Relaxed structures: W2IrPt

In W2IrPt, every Ir atom was replaced by Al, Co, Ni or Ru. Each began in the structure of W2IrPt, and the atoms and the lattice relaxed within its symmetry.

W2IrPt (Pmmm), relaxed in PBEsol (VASP):
{"group": "Pmmm", "cell": {"a": 2.73, "b": 4.001, "c": 5.461}, "sites": [["Ir", "1f", 0.5, 0.5, 0], ["Pt", "1h", 0.5, 0.5, 0.5], ["W", "2q", 0, 0, 0.243]]}

W2IrPt (Pmmm), relaxed in LDA (GPAW):
{"group": "Pmmm", "cell": {"a": 2.71, "b": 3.971, "c": 5.421}, "sites": [["Ir", "1f", 0.5, 0.5, 0], ["Pt", "1h", 0.5, 0.5, 0.5], ["W", "2q", 0, 0, 0.2427]]}

W2IrPt (Pmmm), relaxed in r2SCAN-L (VASP):
{"group": "Pmmm", "cell": {"a": 2.755, "b": 4.044, "c": 5.511}, "sites": [["Ir", "1f", 0.5, 0.5, 0], ["Pt", "1h", 0.5, 0.5, 0.5], ["W", "2q", 0, 0, 0.2422]]}

W2AlPt (Pmmm), unstable to distortion according to a learned potential, relaxed in PBEsol (VASP):
{"group": "Pmmm", "cell": {"a": 2.727, "b": 4.211, "c": 5.257}, "sites": [["Al", "1f", 0.5, 0.5, 0], ["Pt", "1h", 0.5, 0.5, 0.5], ["W", "2q", 0, 0, 0.2438]]}

W2AlPt (Pmmm), unstable to distortion according to a learned potential, relaxed in r2SCAN-L (VASP):
{"group": "Pmmm", "cell": {"a": 2.747, "b": 4.246, "c": 5.296}, "sites": [["Al", "1f", 0.5, 0.5, 0], ["Pt", "1h", 0.5, 0.5, 0.5], ["W", "2q", 0, 0, 0.2429]]}

W2CoPt (Pmmm), spin-polarized, relaxed in PBEsol (VASP):
{"group": "Pmmm", "cell": {"a": 2.684, "b": 3.885, "c": 5.375}, "sites": [["Co", "1f", 0.5, 0.5, 0], ["Pt", "1h", 0.5, 0.5, 0.5], ["W", "2q", 0, 0, 0.2361]]}

W2CoPt (Pmmm), spin-polarized, relaxed in r2SCAN-L (VASP):
{"group": "Pmmm", "cell": {"a": 2.72, "b": 3.889, "c": 5.474}, "sites": [["Co", "1f", 0.5, 0.5, 0], ["Pt", "1h", 0.5, 0.5, 0.5], ["W", "2q", 0, 0, 0.2324]]}

W2NiPt (Pmmm), relaxed in r2SCAN (VASP):
{"group": "Pmmm", "cell": {"a": 2.682, "b": 3.993, "c": 5.353}, "sites": [["Ni", "1f", 0.5, 0.5, 0], ["Pt", "1h", 0.5, 0.5, 0.5], ["W", "2q", 0, 0, 0.2374]]}

W2NiPt (Pmmm), relaxed in PBEsol (VASP):
{"group": "Pmmm", "cell": {"a": 2.672, "b": 3.964, "c": 5.334}, "sites": [["Ni", "1f", 0.5, 0.5, 0], ["Pt", "1h", 0.5, 0.5, 0.5], ["W", "2q", 0, 0, 0.2383]]}

W2NiPt (Pmmm), relaxed in r2SCAN-L (VASP):
{"group": "Pmmm", "cell": {"a": 2.696, "b": 4.006, "c": 5.386}, "sites": [["Ni", "1f", 0.5, 0.5, 0], ["Pt", "1h", 0.5, 0.5, 0.5], ["W", "2q", 0, 0, 0.2371]]}

W2RuPt (Pmmm), relaxed in PBEsol (VASP):
{"group": "Pmmm", "cell": {"a": 2.755, "b": 3.906, "c": 5.508}, "sites": [["Pt", "1h", 0.5, 0.5, 0.5], ["Ru", "1f", 0.5, 0.5, 0], ["W", "2q", 0, 0, 0.2378]]}

W2RuPt (Pmmm), relaxed in LDA (GPAW):
{"group": "Pmmm", "cell": {"a": 2.731, "b": 3.882, "c": 5.466}, "sites": [["Pt", "1h", 0.5, 0.5, 0.5], ["Ru", "1f", 0.5, 0.5, 0], ["W", "2q", 0, 0, 0.2377]]}

W2RuPt (Pmmm), relaxed in r2SCAN-L (VASP):
{"group": "Pmmm", "cell": {"a": 2.783, "b": 3.944, "c": 5.564}, "sites": [["Pt", "1h", 0.5, 0.5, 0.5], ["Ru", "1f", 0.5, 0.5, 0], ["W", "2q", 0, 0, 0.2364]]}

W2CoPt (Pmmm), held on the lattice of W2IrPt, spin-polarized, relaxed in r2SCAN (VASP):
{"group": "Pmmm", "cell": {"a": 2.741, "b": 4.028, "c": 5.484}, "sites": [["Co", "1f", 0.5, 0.5, 0], ["Pt", "1h", 0.5, 0.5, 0.5], ["W", "2q", 0, 0, 0.2342]]}

W2CoPt (Pmmm), held on the lattice of W2IrPt, spin-polarized, relaxed in PBEsol (VASP):
{"group": "Pmmm", "cell": {"a": 2.73, "b": 4.001, "c": 5.461}, "sites": [["Co", "1f", 0.5, 0.5, 0], ["Pt", "1h", 0.5, 0.5, 0.5], ["W", "2q", 0, 0, 0.2357]]}

W2CoPt (Pmmm), held on the lattice of W2IrPt, spin-polarized, relaxed in r2SCAN-L (VASP):
{"group": "Pmmm", "cell": {"a": 2.755, "b": 4.044, "c": 5.511}, "sites": [["Co", "1f", 0.5, 0.5, 0], ["Pt", "1h", 0.5, 0.5, 0.5], ["W", "2q", 0, 0, 0.2335]]}
